Relaxed structures: YSc2AlN4

The amount of Zr in strained YSc2AlN4 was varied, by putting it in place of one Sc atom in cells of 32 and 16 atoms. In each cell the atoms and the lattice normal to the strained plane relaxed.

YSc2AlN4 (C2/m), under +1% of biaxial strain in the (100) plane ({0001} on the underlying hexagonal axes), relaxed in PBE (VASP):
{"group": "C2/m", "cell": {"a": 10.577, "b": 3.231, "c": 5.647, "beta": 99.66}, "sites": [["Al", "2b", 0, 0.5, 0], ["N", "4i", 0.1198, 0, 0.8927], ["N", "4i", 0.1299, 0.5, 0.3593], ["Sc", "4i", 0.2468, 0, 0.2399], ["Y", "2c", 0, 0, 0.5]]}

YSc2AlN4 (C2/m), under +1% of biaxial strain in the (100) plane ({0001} on the underlying hexagonal axes), relaxed in rev-vdW-DF2 (CP2K):
{"group": "C2/m", "cell": {"a": 10.532, "b": 3.231, "c": 5.647, "beta": 99.72}, "sites": [["Al", "2b", 0, 0.5, 0], ["N", "4i", 0.1204, 0, 0.8928], ["N", "4i", 0.1305, 0.5, 0.3592], ["Sc", "4i", 0.247, 0, 0.2398], ["Y", "2c", 0, 0, 0.5]]}

Zr substituting for Sc in YSc2AlN4 (C2/m), under +1% of biaxial strain in the (100) plane ({0001} on the underlying hexagonal axes), 12.5% Zr, relaxed in PBE (VASP):
32
Lattice="-4.8455 0.8852 -5.2194 1.6167 -4.7619 -5.2163 -1.6167 -6.5323 5.2254" pbc="T T T"
N -3.229 -4.704 -9.173
Sc -3.235 -2.93 -7.852
N -3.219 -6.537 -6.561
N -1.62 -3.953 -6.465
Y -4.844 -7.591 -5.213
Al -3.255 -4.803 -5.227
Al 0.007 -4.724 -5.157
N -4.839 -5.569 -3.98
N -1.621 -5.57 -3.976
N -3.227 -8.624 -3.863
N 0.001 -2.997 -3.885
N -3.235 -2.899 -3.82
Sc -1.6 -9.469 -2.63
Sc -3.23 -6.57 -2.575
Sc -0.015 -6.565 -2.58
Sc -4.851 -3.845 -2.639
Sc -1.62 -3.844 -2.638
Zr -3.223 -0.923 -2.588
N -4.85 -7.461 -1.368
N -1.614 -7.448 -1.353
N -1.627 -1.806 -1.374
N -3.23 -4.844 -1.232
N -0.002 -4.841 -1.232
Y -3.228 -8.473 -0.009
Al -4.843 -5.618 -0.013
Al -1.589 -5.641 -0.015
Y -3.228 -2.842 0.018
Y -0.007 -2.825 -0.012
N -3.256 -6.485 1.28
N -1.614 -3.857 1.361
Sc -1.603 -7.448 2.644
N -1.598 -5.723 3.984

Zr substituting for Sc in YSc2AlN4 (C2/m), under +1% of biaxial strain in the (100) plane ({0001} on the underlying hexagonal axes), 12.5% Zr, relaxed in rev-vdW-DF2 (CP2K):
32
Lattice="-4.8452 0.8882 -5.1993 1.6169 -4.7589 -5.1932 -1.6169 -6.5353 5.2088" pbc="T T T"
N -3.238 -4.695 -9.131
Sc -3.234 -2.924 -7.819
N -3.221 -6.558 -6.555
N -1.616 -3.945 -6.443
Y -4.841 -7.584 -5.189
Y -1.615 -7.598 -5.172
Al -3.257 -4.756 -5.164
Al 0.013 -4.72 -5.131
N -4.839 -5.57 -3.951
N -1.618 -5.566 -3.95
N 0.003 -2.99 -3.858
N -3.227 -8.619 -3.834
N -3.233 -2.937 -3.827
Sc -1.599 -9.466 -2.614
Sc -3.229 -6.568 -2.563
Sc -0.015 -6.56 -2.562
Sc -4.854 -3.844 -2.621
Sc -1.617 -3.844 -2.62
Zr -3.228 -0.919 -2.577
N -1.613 -7.45 -1.353
N -4.849 -7.45 -1.356
N -1.627 -1.813 -1.375
N -3.231 -4.844 -1.23
N 0 -4.838 -1.231
Y -3.223 -8.472 -0.006
Al -4.841 -5.624 -0.024
Al -1.599 -5.634 -0.001
Y -0.011 -2.824 -0.012
N -3.249 -6.485 1.28
N -1.616 -3.868 1.356
Sc -1.603 -7.451 2.634
N -1.599 -5.727 3.966

Zr substituting for Sc in YSc2AlN4 (C2/m), under +1% of biaxial strain in the (100) plane ({0001} on the underlying hexagonal axes), 25% Zr, relaxed in PBE (VASP):
16
Lattice="1.6147 -0.8878 5.2251 6.4622 0 -0.0011 3.2311 5.6471 -0.0079" pbc="T T T"
Al 4.819 0.009 0.004
Al 1.639 0.058 0.036
Y 3.228 2.81 -0.003
N 6.459 4.826 1.245
N 9.7 4.825 1.247
N 1.615 1.765 1.333
N 4.846 1.81 1.362
Sc 3.234 0.934 2.591
Sc 6.46 0.937 2.58
Zr 4.849 3.83 2.629
Sc 8.075 3.844 2.622
N 6.45 2.943 3.83
N 9.704 2.971 3.853
N 1.614 -0.085 3.978
N 4.846 -0.094 4.002
Y 8.079 1.932 5.2

Zr substituting for Sc in YSc2AlN4 (C2/m), under +1% of biaxial strain in the (100) plane ({0001} on the underlying hexagonal axes), 25% Zr, relaxed in rev-vdW-DF2 (CP2K):
16
Lattice="1.6144 -0.8893 5.2084 6.4622 0 -0.0014 3.2311 5.6471 -0.0097" pbc="T T T"
Al 4.821 0.016 0.019
Al 1.639 0.056 0.028
Y 3.226 2.809 -0.006
N 6.465 4.829 1.243
N 9.693 4.827 1.244
N 1.614 1.763 1.336
N 4.846 1.8 1.359
Sc 3.233 0.934 2.585
Sc 6.461 0.935 2.575
Zr 4.848 3.83 2.613
Sc 8.076 3.843 2.612
N 6.455 2.946 3.817
N 9.701 2.962 3.829
N 1.614 -0.082 3.962
N 4.845 -0.094 3.981
Y 8.081 1.931 5.183
